Relaxed structures: HfSiC2

In HfSiC2, every Si atom was replaced by Mo or Sn. Each began in the structure of HfSiC2, and the atoms and the lattice relaxed within its symmetry.

HfSiC2 (P-4m2), relaxed in r2SCAN (VASP):
{"group": "P-4m2", "cell": {"a": 3.299, "c": 4.794}, "sites": [["C", "2g", 0, 0.5, 0.2837], ["Hf", "1b", 0.5, 0.5, 0], ["Si", "1d", 0, 0, 0.5]]}

HfSiC2 (P-4m2), relaxed in AM05 (VASP):
{"group": "P-4m2", "cell": {"a": 3.285, "c": 4.781}, "sites": [["C", "2g", 0, 0.5, 0.284], ["Hf", "1b", 0.5, 0.5, 0], ["Si", "1d", 0, 0, 0.5]]}

HfSiC2 (P-4m2), relaxed in vdW-DF-cx (SIESTA):
{"group": "P-4m2", "cell": {"a": 3.305, "c": 4.811}, "sites": [["C", "2g", 0, 0.5, 0.2822], ["Hf", "1b", 0.5, 0.5, 0], ["Si", "1d", 0, 0, 0.5]]}

HfMoC2 (P-4m2), relaxed in r2SCAN (VASP):
{"group": "P-4m2", "cell": {"a": 3.411, "c": 4.853}, "sites": [["C", "2g", 0, 0.5, 0.2758], ["Hf", "1b", 0.5, 0.5, 0], ["Mo", "1d", 0, 0, 0.5]]}

HfMoC2 (P-4m2), relaxed in PBEsol (Quantum ESPRESSO):
{"group": "P-4m2", "cell": {"a": 3.394, "c": 4.823}, "sites": [["C", "2g", 0, 0.5, 0.2774], ["Hf", "1b", 0.5, 0.5, 0], ["Mo", "1d", 0, 0, 0.5]]}

HfMoC2 (P-4m2), relaxed in AM05 (VASP):
{"group": "P-4m2", "cell": {"a": 3.387, "c": 4.817}, "sites": [["C", "2g", 0, 0.5, 0.2772], ["Hf", "1b", 0.5, 0.5, 0], ["Mo", "1d", 0, 0, 0.5]]}

HfMoC2 (P-4m2), relaxed in vdW-DF-cx (SIESTA):
{"group": "P-4m2", "cell": {"a": 3.411, "c": 4.833}, "sites": [["C", "2g", 0, 0.5, 0.2762], ["Hf", "1b", 0.5, 0.5, 0], ["Mo", "1d", 0, 0, 0.5]]}

HfSnC2 (P-4m2), relaxed in PBEsol (Quantum ESPRESSO):
{"group": "P-4m2", "cell": {"a": 3.566, "c": 5.004}, "sites": [["C", "2g", 0, 0.5, 0.2441], ["Hf", "1b", 0.5, 0.5, 0], ["Sn", "1d", 0, 0, 0.5]]}

HfSnC2 (P-4m2), relaxed in AM05 (VASP):
{"group": "P-4m2", "cell": {"a": 3.567, "c": 5.007}, "sites": [["C", "2g", 0, 0.5, 0.2428], ["Hf", "1b", 0.5, 0.5, 0], ["Sn", "1d", 0, 0, 0.5]]}

HfSnC2 (P-4m2), relaxed in vdW-DF-cx (SIESTA):
{"group": "P-4m2", "cell": {"a": 3.594, "c": 5.029}, "sites": [["C", "2g", 0, 0.5, 0.2404], ["Hf", "1b", 0.5, 0.5, 0], ["Sn", "1d", 0, 0, 0.5]]}
